Computed properties of Ta2VWN4 (P3m1)

Ta2VWN4 was derived from Ta2VMoN4 (P3m1; itself made from MoN by substitution) by replacing Mo by W.

r2SCAN: meta-GGA DFT (VASP), gave the structure
RPA@r2SCAN: random-phase approximation (VASP), at the r2SCAN geometry
PET-OMat-S: machine-learned potential, relaxed for itself

Computing times, on virtual CPUs of a shared AMD EPYC server
Method | k-points | One run
r2SCAN (VASP) | 16×16×4 | not given
r2SCAN (GPAW) | 16×16×4 | 5.2 min on 8 CPUs
rSCAN (VASP) | 16×16×4 | not given
SCAN+rVV10 (VASP) | 16×16×4 | not given
HSE06 (VASP) | 14×14×4 | not given
RPA@r2SCAN (VASP) | n/a | not given
PET-OMat-S | n/a | under 1 s on 1 CPU
PBEsol+DMFT (w2dynamics) | 18×18×4 | not given
One run is the wall time to compute the 8-atom cell from scratch, at fixed geometry with those k-points, plus any analysis of its bands, orbitals and charges, which differs between methods. HSE06 (VASP) takes its exact exchange from every second k-point along each axis. The RPA's time for a cell covers about twenty starts of its program, on the primitive cell and several k-meshes, which count as one run. DMFT's k-points and times are for primitive cells, which can have fewer atoms, and one run covers its bands and all the iterations of its loop.

The RPA's numerical error is about 5 meV per atom in a crystal with a clear gap and 15 in one without, or at times three times that, so it doesn't resolve smaller differences. The density of states is a broadened average over interpolated bands, and can be 20% or more from the value at the Fermi level itself.

{"space_group": "P3m1 (No. 156)", "abc_angstrom": [2.862, 2.862, 11.387], "angles": [90, 90, 120], "sites": [["N", "1b", 0.3333, 0.6667, 0.3739], ["N", "1c", 0.6667, 0.3333, 0.639], ["N", "1c", 0.6667, 0.3333, 0.8654], ["N", "1b", 0.3333, 0.6667, 0.1215], ["V", "1a", 0, 0, 0.7518], ["W", "1a", 0, 0, 0.9927], ["Ta", "1a", 0, 0, 0.2483], ["Ta", "1a", 0, 0, 0.5073]]}

Method | Formation energy (eV/atom) | Volume per atom (Å³) | Bulk modulus (GPa) | Density of states at E_F (states/eV per atom)
r2SCAN | −0.978 | 10.10 | n/a | 0.24
RPA@r2SCAN | −0.880 | n/a | n/a | n/a
PET-OMat-S | −0.886 | 10.20 | 341 | n/a

It has no band gap in r2SCAN, and the states at the Fermi level are mainly Ta d, W d and V d. It has none in HSE06 either. Local-orbital LDA in the program SIESTA disagrees on the formation energy, giving −1.498 eV/atom. Dynamical mean-field theory (PBEsol+DMFT in w2dynamics; U = 5.8 eV and J = 0.64 eV on V d; a static U of 6 eV on N p) describes the paramagnet at 600 K. Such results depend on U and J, and some true Mott insulators stay metals. The paramagnet is a Fermi liquid. It has a mass enhancement of 1.1 and no large unscreened d moment.

At 0 K, PET-OMat-S finds no imaginary vibration in a supercell of 32 atoms.